Relaxed structures: WMoN2

Biaxial strain was applied to WMoN2 in the (0001) plane. Positive strain is tensile. The atoms and the rest of the lattice relaxed, so that the only stress is the imposed one.

WMoN2 (P3m1), +1% biaxial strain in the (0001) plane, relaxed in r2SCAN (VASP):
{"group": "P3m1", "cell": {"a": 2.876, "c": 22.895}, "sites": [["Mo", "1a", 0, 0, 0.1231], ["Mo", "1a", 0, 0, 0.7523], ["Mo", "1a", 0, 0, 0.8756], ["Mo", "1a", 0, 0, 0.9994], ["N", "1b", "1/3", "2/3", 0.0637], ["N", "1b", "1/3", "2/3", 0.1845], ["N", "1b", "1/3", "2/3", 0.5667], ["N", "1b", "1/3", "2/3", 0.6852], ["N", "1c", "2/3", "1/3", 0.315], ["N", "1c", "2/3", "1/3", 0.4344], ["N", "1c", "2/3", "1/3", 0.8155], ["N", "1c", "2/3", "1/3", 0.935], ["W", "1a", 0, 0, 0.2477], ["W", "1a", 0, 0, 0.3744], ["W", "1a", 0, 0, 0.5006], ["W", "1a", 0, 0, 0.6268]]}

WMoN2 (P3m1), +1% biaxial strain in the (0001) plane, relaxed in PBEsol (VASP):
{"group": "P3m1", "cell": {"a": 2.864, "c": 22.672}, "sites": [["Mo", "1a", 0, 0, 0.123], ["Mo", "1a", 0, 0, 0.7522], ["Mo", "1a", 0, 0, 0.8756], ["Mo", "1a", 0, 0, 0.9994], ["N", "1b", "1/3", "2/3", 0.0632], ["N", "1b", "1/3", "2/3", 0.1847], ["N", "1b", "1/3", "2/3", 0.5662], ["N", "1b", "1/3", "2/3", 0.6861], ["N", "1c", "2/3", "1/3", 0.3142], ["N", "1c", "2/3", "1/3", 0.4351], ["N", "1c", "2/3", "1/3", 0.8151], ["N", "1c", "2/3", "1/3", 0.9355], ["W", "1a", 0, 0, 0.2478], ["W", "1a", 0, 0, 0.3744], ["W", "1a", 0, 0, 0.5006], ["W", "1a", 0, 0, 0.6269]]}

WMoN2 (P3m1), +2% biaxial strain in the (0001) plane, relaxed in r2SCAN (VASP):
{"group": "P3m1", "cell": {"a": 2.905, "c": 22.754}, "sites": [["Mo", "1a", 0, 0, 0.1231], ["Mo", "1a", 0, 0, 0.7523], ["Mo", "1a", 0, 0, 0.8756], ["Mo", "1a", 0, 0, 0.9995], ["N", "1b", "1/3", "2/3", 0.0636], ["N", "1b", "1/3", "2/3", 0.1847], ["N", "1b", "1/3", "2/3", 0.5666], ["N", "1b", "1/3", "2/3", 0.6852], ["N", "1c", "2/3", "1/3", 0.3149], ["N", "1c", "2/3", "1/3", 0.4345], ["N", "1c", "2/3", "1/3", 0.8153], ["N", "1c", "2/3", "1/3", 0.9352], ["W", "1a", 0, 0, 0.2478], ["W", "1a", 0, 0, 0.3744], ["W", "1a", 0, 0, 0.5005], ["W", "1a", 0, 0, 0.6268]]}

WMoN2 (P3m1), +2% biaxial strain in the (0001) plane, relaxed in PBEsol (VASP):
{"group": "P3m1", "cell": {"a": 2.893, "c": 22.528}, "sites": [["Mo", "1a", 0, 0, 0.1231], ["Mo", "1a", 0, 0, 0.7522], ["Mo", "1a", 0, 0, 0.8755], ["Mo", "1a", 0, 0, 0.9994], ["N", "1b", "1/3", "2/3", 0.0631], ["N", "1b", "1/3", "2/3", 0.185], ["N", "1b", "1/3", "2/3", 0.566], ["N", "1b", "1/3", "2/3", 0.686], ["N", "1c", "2/3", "1/3", 0.3142], ["N", "1c", "2/3", "1/3", 0.4352], ["N", "1c", "2/3", "1/3", 0.8149], ["N", "1c", "2/3", "1/3", 0.9356], ["W", "1a", 0, 0, 0.2479], ["W", "1a", 0, 0, 0.3745], ["W", "1a", 0, 0, 0.5006], ["W", "1a", 0, 0, 0.6268]]}

WMoN2 (P3m1), +3% biaxial strain in the (0001) plane, relaxed in r2SCAN (VASP):
{"group": "P3m1", "cell": {"a": 2.933, "c": 22.614}, "sites": [["Mo", "1a", 0, 0, 0.1231], ["Mo", "1a", 0, 0, 0.7523], ["Mo", "1a", 0, 0, 0.8756], ["Mo", "1a", 0, 0, 0.9995], ["N", "1b", "1/3", "2/3", 0.0635], ["N", "1b", "1/3", "2/3", 0.1851], ["N", "1b", "1/3", "2/3", 0.5664], ["N", "1b", "1/3", "2/3", 0.6852], ["N", "1c", "2/3", "1/3", 0.3148], ["N", "1c", "2/3", "1/3", 0.4346], ["N", "1c", "2/3", "1/3", 0.8151], ["N", "1c", "2/3", "1/3", 0.9353], ["W", "1a", 0, 0, 0.2478], ["W", "1a", 0, 0, 0.3744], ["W", "1a", 0, 0, 0.5005], ["W", "1a", 0, 0, 0.6267]]}

WMoN2 (P3m1), +3% biaxial strain in the (0001) plane, relaxed in PBEsol (VASP):
{"group": "P3m1", "cell": {"a": 2.921, "c": 22.401}, "sites": [["Mo", "1a", 0, 0, 0.1231], ["Mo", "1a", 0, 0, 0.7521], ["Mo", "1a", 0, 0, 0.8755], ["Mo", "1a", 0, 0, 0.9995], ["N", "1b", "1/3", "2/3", 0.0631], ["N", "1b", "1/3", "2/3", 0.1852], ["N", "1b", "1/3", "2/3", 0.5659], ["N", "1b", "1/3", "2/3", 0.686], ["N", "1c", "2/3", "1/3", 0.3141], ["N", "1c", "2/3", "1/3", 0.4354], ["N", "1c", "2/3", "1/3", 0.8147], ["N", "1c", "2/3", "1/3", 0.9357], ["W", "1a", 0, 0, 0.248], ["W", "1a", 0, 0, 0.3745], ["W", "1a", 0, 0, 0.5005], ["W", "1a", 0, 0, 0.6268]]}

WMoN2 (P3m1), +3% biaxial strain in the (0001) plane, other dimensions held, relaxed in r2SCAN (VASP):
{"group": "P3m1", "cell": {"a": 2.933, "c": 23.024}, "sites": [["Mo", "1a", 0, 0, 0.1231], ["Mo", "1a", 0, 0, 0.7526], ["Mo", "1a", 0, 0, 0.8757], ["Mo", "1a", 0, 0, 0.9995], ["N", "1b", "1/3", "2/3", 0.0639], ["N", "1b", "1/3", "2/3", 0.1849], ["N", "1b", "1/3", "2/3", 0.5668], ["N", "1b", "1/3", "2/3", 0.6845], ["N", "1c", "2/3", "1/3", 0.3155], ["N", "1c", "2/3", "1/3", 0.434], ["N", "1c", "2/3", "1/3", 0.8154], ["N", "1c", "2/3", "1/3", 0.935], ["W", "1a", 0, 0, 0.2475], ["W", "1a", 0, 0, 0.3744], ["W", "1a", 0, 0, 0.5005], ["W", "1a", 0, 0, 0.6267]]}

WMoN2 (P3m1), +3% biaxial strain in the (0001) plane, other dimensions held, relaxed in PBEsol (VASP):
{"group": "P3m1", "cell": {"a": 2.921, "c": 22.804}, "sites": [["Mo", "1a", 0, 0, 0.123], ["Mo", "1a", 0, 0, 0.7524], ["Mo", "1a", 0, 0, 0.8756], ["Mo", "1a", 0, 0, 0.9995], ["N", "1b", "1/3", "2/3", 0.0634], ["N", "1b", "1/3", "2/3", 0.1852], ["N", "1b", "1/3", "2/3", 0.5662], ["N", "1b", "1/3", "2/3", 0.6854], ["N", "1c", "2/3", "1/3", 0.3147], ["N", "1c", "2/3", "1/3", 0.4349], ["N", "1c", "2/3", "1/3", 0.8149], ["N", "1c", "2/3", "1/3", 0.9354], ["W", "1a", 0, 0, 0.2477], ["W", "1a", 0, 0, 0.3745], ["W", "1a", 0, 0, 0.5005], ["W", "1a", 0, 0, 0.6268]]}
